Relaxed structures: Cd3Hg4STe6

The amount of Li in Cd3Hg4STe6 was varied, by putting it in place of one Hg atom (site 4 of 4) in cells of 28 and 14 atoms. In each cell the atoms and the lattice relaxed.

Cd3Hg4STe6 (Cm), relaxed in r2SCAN:
{"group": "Cm", "cell": {"a": 15.174, "b": 4.586, "c": 13.667, "beta": 95.53}, "sites": [["Cd", "2a", 0.0005, 0, 0.9995], ["Cd", "2a", 0.1393, 0, 0.5908], ["Cd", "2a", 0.2834, 0, 0.1358], ["Hg", "2a", 0.0691, 0.5, 0.2959], ["Hg", "2a", 0.213, 0.5, 0.8395], ["Hg", "2a", 0.3488, 0.5, 0.4294], ["Hg", "2a", 0.446, 0, 0.7105], ["S", "2a", 0.1103, 0.5, 0.6752], ["Te", "2a", 0.0335, 0, 0.4065], ["Te", "2a", 0.1783, 0, 0.9523], ["Te", "2a", 0.2464, 0.5, 0.2461], ["Te", "2a", 0.3179, 0, 0.5429], ["Te", "2a", 0.3977, 0.5, 0.8156], ["Te", "2a", 0.4657, 0, 0.11]]}

Li substituting for Hg (site 4 of 4) in Cd3Hg4STe6 (Cm), 12.5% Li, relaxed in r2SCAN:
28
Lattice="-7.5562 2.2531 0.0186 0.0008 9.015 0 1.408 4.5075 -13.6896" pbc="T T T"
Te -1.351 9.007 -13.08
Te -1.339 13.529 -13.071
Hg -2.025 6.761 -11.49
Hg -2.033 11.269 -11.522
Te -4.848 6.774 -11.157
Te -4.853 11.256 -11.155
Hg -5.703 13.526 -9.67
Hg -5.714 9.014 -9.624
S -0.707 6.761 -9.255
S -0.701 11.268 -9.28
Cd -1.236 4.487 -8.058
Cd -1.234 9.035 -8.058
Te -4.032 4.523 -7.392
Te -4.021 9.001 -7.376
Hg -4.766 11.285 -5.823
Hg -4.754 6.746 -5.728
Te 0.019 4.612 -5.534
Te 0.015 8.912 -5.531
Hg -0.609 2.258 -4.166
Li -0.623 6.759 -3.97
Te -3.366 2.244 -3.378
Te -3.269 6.766 -3.374
Cd -4.127 4.545 -1.9
Cd -4.148 8.97 -1.87
Te -6.918 9.015 -1.553
Te -6.913 4.507 -1.535
Cd -7.539 6.791 0.01
Cd -7.531 11.239 0.01

Li substituting for Hg (site 4 of 4) in Cd3Hg4STe6 (Cm), 12.5% Li, relaxed in PBEsol:
28
Lattice="-7.4677 2.2325 0.0222 0.0016 8.9351 0.0007 1.3984 4.4666 -13.5562" pbc="T T T"
Te -1.326 8.924 -12.951
Te -1.317 13.408 -12.943
Hg -1.988 6.699 -11.373
Hg -1.99 11.166 -11.404
Te -4.784 6.712 -11.048
Te -4.785 11.157 -11.044
Hg -5.636 13.404 -9.58
Hg -5.649 8.933 -9.545
S -0.699 6.701 -9.157
S -0.69 11.168 -9.182
Cd -1.222 4.446 -7.968
Cd -1.222 8.955 -7.97
Te -3.986 4.483 -7.316
Te -3.979 8.921 -7.304
Hg -4.705 11.182 -5.771
Hg -4.683 6.689 -5.682
Te 0.021 4.574 -5.47
Te 0.011 8.832 -5.466
Hg -0.601 2.24 -4.109
Li -0.609 6.698 -3.942
Te -3.33 2.221 -3.34
Te -3.22 6.708 -3.336
Cd -4.068 4.504 -1.88
Cd -4.097 8.889 -1.847
Te -6.829 4.467 -1.515
Te -6.845 8.933 -1.546
Cd -7.446 6.731 0.014
Cd -7.44 11.137 0.01

Li substituting for Hg (site 4 of 4) in Cd3Hg4STe6 (Cm), 25% Li, relaxed in r2SCAN:
14
Lattice="0 -4.414 0 7.5327 2.207 -0.0827 -1.5199 0 13.8803" pbc="T T T"
Cd 0.041 0 0
Te 4.785 -2.207 0.518
Hg 4.09 0 2.144
Te 1.285 0 2.534
Hg 0.426 -2.207 4.131
S 5.406 0 4.374
Cd 4.896 -2.207 5.656
Te 2.095 -2.207 6.374
Hg 1.248 0 8.028
Te 6.041 -2.207 8.196
Li 5.43 0 9.71
Te 2.762 0 10.39
Cd 1.861 -2.207 11.894
Te -0.903 -2.207 12.266

Li substituting for Hg (site 4 of 4) in Cd3Hg4STe6 (Cm), 25% Li, relaxed in PBEsol:
14
Lattice="0 -4.3918 0 7.4451 2.1959 -0.0746 -1.4895 0 13.6654" pbc="T T T"
Te 4.726 -2.196 0.514
Hg 4.054 0 2.118
Te 1.273 0 2.496
Hg 0.416 -2.196 4.047
S 5.341 0 4.327
Cd 4.835 -2.196 5.588
Te 2.067 -2.196 6.282
Hg 1.254 0 7.901
Te 5.978 -2.196 8.1
Li 5.384 0 9.549
Te 2.76 0 10.241
Cd 1.851 -2.196 11.705
Te -0.891 -2.196 12.066
Cd -1.453 0 13.656
